Relaxed structures: YPd4Al3

One point defect at a time was put into YPd4Al3: Al vacancy (7-fold site); Pd-on-Y antisite; Pd vacancy (14-fold site). The perfect cell has 32 atoms. Its lattice was held, and the atoms relaxed.

YPd4Al3 (R-3m), relaxed in r2SCAN:
{"group": "R-3m", "cell": {"a": 4.281, "c": 25.223}, "sites": [["Al", "3b", 0, 0, 0.5], ["Al", "6c", 0, 0, 0.2413], ["Pd", "6c", 0, 0, 0.1339], ["Pd", "6c", 0, 0, 0.4026], ["Y", "3a", 0, 0, 0]]}

YPd4Al3 (R-3m), relaxed in PBEsol:
{"group": "R-3m", "cell": {"a": 4.272, "c": 24.846}, "sites": [["Al", "3b", 0, 0, 0.5], ["Al", "6c", 0, 0, 0.2425], ["Pd", "6c", 0, 0, 0.1332], ["Pd", "6c", 0, 0, 0.4015], ["Y", "3a", 0, 0, 0]]}

A neutral Al vacancy (7-fold site) in YPd4Al3 (R-3m), 32-atom cell, relaxed in r2SCAN:
{"group": "R3m", "cell": {"a": 8.562, "c": 25.223}, "sites": [["Al", "3a", 0, 0, 0.001], ["Al", "3a", 0, 0, 0.2564], ["Al", "9b", 0.0003, 0.5001, 0.2594], ["Al", "9b", 0.1682, 0.3364, 0.0749], ["Al", "9b", 0.1691, 0.3382, 0.3338], ["Pd", "3a", 0, 0, 0.0985], ["Pd", "3a", 0, 0, 0.3623], ["Pd", "3a", 0, 0, 0.6339], ["Pd", "3a", 0, 0, 0.9031], ["Pd", "9b", 0.0004, 0.5002, 0.6335], ["Pd", "9b", 0.1667, 0.3333, 0.2359], ["Pd", "9b", 0.1681, 0.3362, 0.7006], ["Pd", "9b", 0.1688, 0.3375, 0.4307], ["Y", "3a", 0, 0, 0.4989], ["Y", "9b", 0.0069, 0.5034, 0.4991]]}

A neutral Al vacancy (7-fold site) in YPd4Al3 (R-3m), 32-atom cell, relaxed in PBEsol:
{"group": "R3m", "cell": {"a": 8.544, "c": 24.846}, "sites": [["Al", "3a", 0, 0, 0.002], ["Al", "3a", 0, 0, 0.2548], ["Al", "9b", 0.0006, 0.5003, 0.2583], ["Al", "9b", 0.168, 0.336, 0.0762], ["Al", "9b", 0.1692, 0.3385, 0.3336], ["Pd", "3a", 0, 0, 0.1006], ["Pd", "3a", 0, 0, 0.3629], ["Pd", "3a", 0, 0, 0.633], ["Pd", "3a", 0, 0, 0.9031], ["Pd", "9b", 0.0001, 0.5, 0.9012], ["Pd", "9b", 0.0003, 0.5001, 0.633], ["Pd", "9b", 0.1679, 0.3358, 0.7014], ["Pd", "9b", 0.1689, 0.3379, 0.4316], ["Y", "3a", 0, 0, 0.4988], ["Y", "9b", 0.0095, 0.5047, 0.4989]]}

A neutral Pd-on-Y antisite in YPd4Al3 (R-3m), 32-atom cell, relaxed in r2SCAN:
{"group": "R-3m", "cell": {"a": 8.562, "c": 25.223}, "sites": [["Al", "3b", 0, 0, 0.5], ["Al", "6c", 0, 0, 0.2407], ["Al", "9d", 0, 0.5, 0.5], ["Al", "18h", 0.0028, 0.5014, 0.7569], ["Pd", "3a", 0, 0, 0], ["Pd", "6c", 0, 0, 0.1336], ["Pd", "6c", 0, 0, 0.4029], ["Pd", "18h", 0.0002, 0.5001, 0.8673], ["Pd", "18h", 0.0052, 0.5026, 0.5998], ["Y", "9e", 0, 0.5, 0]]}

A neutral Pd-on-Y antisite in YPd4Al3 (R-3m), 32-atom cell, relaxed in PBEsol:
{"group": "R-3m", "cell": {"a": 8.544, "c": 24.846}, "sites": [["Al", "3b", 0, 0, 0.5], ["Al", "6c", 0, 0, 0.2414], ["Al", "9d", 0, 0.5, 0.5], ["Al", "18h", 0.0043, 0.5022, 0.7546], ["Pd", "3a", 0, 0, 0], ["Pd", "6c", 0, 0, 0.1327], ["Pd", "6c", 0, 0, 0.402], ["Pd", "18h", 0.0002, 0.5001, 0.1322], ["Pd", "18h", 0.0042, 0.5021, 0.6011], ["Y", "9e", 0, 0.5, 0]]}

A neutral Pd vacancy (14-fold site) in YPd4Al3 (R-3m), 32-atom cell, relaxed in r2SCAN:
{"group": "R3m", "cell": {"a": 8.562, "c": 25.223}, "sites": [["Al", "3a", 0, 0, 0.004], ["Al", "3a", 0, 0, 0.2614], ["Al", "3a", 0, 0, 0.736], ["Al", "9b", 0.0064, 0.5032, 0.2598], ["Al", "9b", 0.1667, 0.3335, 0.0758], ["Al", "9b", 0.1719, 0.3437, 0.331], ["Pd", "3a", 0, 0, 0.1027], ["Pd", "3a", 0, 0, 0.3657], ["Pd", "3a", 0, 0, 0.9059], ["Pd", "9b", 0.0004, 0.5002, 0.6345], ["Pd", "9b", 0.0043, 0.5022, 0.9009], ["Pd", "9b", 0.1676, 0.3352, 0.4286], ["Pd", "9b", 0.1678, 0.3355, 0.6997], ["Y", "3a", 0, 0, 0.5001], ["Y", "9b", 0.0144, 0.5072, 0.5]]}

A neutral Pd vacancy (14-fold site) in YPd4Al3 (R-3m), 32-atom cell, relaxed in PBEsol:
{"group": "R3m", "cell": {"a": 8.544, "c": 24.846}, "sites": [["Al", "3a", 0, 0, 0.0053], ["Al", "3a", 0, 0, 0.2593], ["Al", "3a", 0, 0, 0.7364], ["Al", "9b", 0.0004, 0.5002, 0.7442], ["Al", "9b", 0.0072, 0.5036, 0.259], ["Al", "9b", 0.172, 0.3441, 0.3302], ["Pd", "3a", 0, 0, 0.1058], ["Pd", "3a", 0, 0, 0.3658], ["Pd", "3a", 0, 0, 0.9061], ["Pd", "9b", 0.0005, 0.5002, 0.6341], ["Pd", "9b", 0.0047, 0.5023, 0.8988], ["Pd", "9b", 0.1675, 0.335, 0.429], ["Pd", "9b", 0.1681, 0.3363, 0.7007], ["Y", "3a", 0, 0, 0.4999], ["Y", "9b", 0.0183, 0.5092, 0.5002]]}
